Crystal record: Ga4Al2As5N (Pm)

Ga4Al2As5N was modelled from Ga2AlN3 (Pm; itself made from GaN by substitution) by replacing 83.3% of the N by As in an ordered pattern.

The DFT code relaxed the cell in PBEsol, with the DFT code's soft PAW datasets, plane waves to 420 eV, Gaussian smearing of 0.1 eV. A copy was also relaxed with the machine-learned potential PET-OMat-S.

Computing times, on virtual CPUs of a shared Intel Xeon (Granite Rapids) server
Method | k-points | Work | Runs | Total CPU time
PBEsol | 6×11×4 | 5 cells of 12 atoms, relaxed | 53 | 96 min
PET-OMat-S | n/a | 5 cells of 12 atoms, relaxed, some with phonons and elastic constants | 551 | 3.7 min
This crystal was computed as one of a series. A total includes any relaxation, mostly from another method's geometry, and further runs for band edges, spin states, other properties or references, whose cells and meshes can differ.

The crystal is monoclinic (Pm). Its primitive cell in POSCAR format:
Ga4Al2As5N
1.0
6.6835 0 0.0369
0 3.8548 0
0.0521 0 9.4172
As N Al Ga
5 1 2 4
Direct
0.821 0.5 0.0867
0.347 0 0.0622
0.1763 0.5 0.4172
0.9969 0 0.7479
0.6553 0 0.4371
0.5016 0.5 0.751
0.503 0.5 0.9546
0.6177 0 0.6944
0.0015 0 0.0035
0.3416 0 0.3188
0.2087 0.5 0.6792
0.8294 0.5 0.3474

At 0 K, PET-OMat-S finds no imaginary vibration in a supercell of 48 atoms. Its PBEsol energy of mixing from Ga2AlN3 and Ga2AlAs3 in the Pm structure is +108 meV/atom.

Formation energy (eV/atom): PBEsol gives −0.333, PET-OMat-S gives −0.346
Volume per atom (Å³): PBEsol gives 20.22, PET-OMat-S gives 21.03
Bulk modulus (GPa): PET-OMat-S gives 69

It has no band gap in PBEsol.